Relaxed structures: GaAl2PAs2

In GaAl2PAs2, every P atom was replaced by N or Sb. Each began in the structure of GaAl2PAs2, and the atoms and the lattice relaxed within its symmetry.

GaAl2PAs2 (P3m1), relaxed in PBE (Quantum ESPRESSO):
{"group": "P3m1", "cell": {"a": 4.003, "c": 9.802}, "sites": [["Al", "1a", 0, 0, 0.9932], ["Al", "1b", "1/3", "2/3", 0.6739], ["As", "1b", "1/3", "2/3", 0.4209], ["As", "1c", "2/3", "1/3", 0.0795], ["Ga", "1c", "2/3", "1/3", 0.3331], ["P", "1a", 0, 0, 0.7494]]}
